Tetragonal La2HgAg from first principles

La2HgAg was built from La2HgZn (P4/mmm; itself made from LaHg by substitution) by replacing Zn by Ag.

Structure relaxed by PBEsol in our DFT code. Also run on that structure: r2SCAN (VASP). Relaxed separately: PBE (VASP).

Computing times, on virtual CPUs of a shared Intel Xeon (Granite Rapids) server
Method | k-points | One run
PBEsol (our DFT code) | 10×10×5 | 37 s on 1 CPU
PBE (VASP) | 10×10×5 | not given
r2SCAN (VASP) | 10×10×5 | not given
One run is the wall time to compute the 4-atom cell from scratch, at fixed geometry with those k-points, plus any analysis of its bands, orbitals and charges, which differs between methods.

The density of states is a broadened average over interpolated bands, and can be 20% or more from the value at the Fermi level itself. The Fermi velocity is from interpolated bands, which at times puts it 10 to 20% too low.

Tetragonal, P4/mmm (No. 123), with a = 3.784 Å, c = 7.624 Å
Ag 1b (0, 0, 1/2)
La 2h (1/2, 1/2, 0.258)
Hg 1a (0, 0, 0)

At 0 K, PBEsol finds no imaginary vibration at the zone centre.

Formation energy (eV/atom): PBEsol gives −0.391, PBE gives −0.392
Volume per atom (Å³): PBEsol gives 27.29, PBE gives 28.99
Bulk modulus (GPa): PBEsol gives 58
Density of states at E_F (states/eV per atom): PBEsol gives 1.07, r2SCAN gives 0.92, PBE gives 1.15
Shear modulus (GPa): PBEsol gives 15
Debye temperature from elasticity (K): PBEsol gives 146
Highest phonon at Γ (cm⁻¹): PBEsol gives 99
Mean Fermi velocity (10⁵ m/s): PBEsol gives 3.4, r2SCAN gives 3.8, PBE gives 3.2

It has no band gap in PBEsol, and the states at the Fermi level are mainly La d. The machine-learned potential PET-MAD-S 1.6 has no result, as it relaxes the crystal to another structure.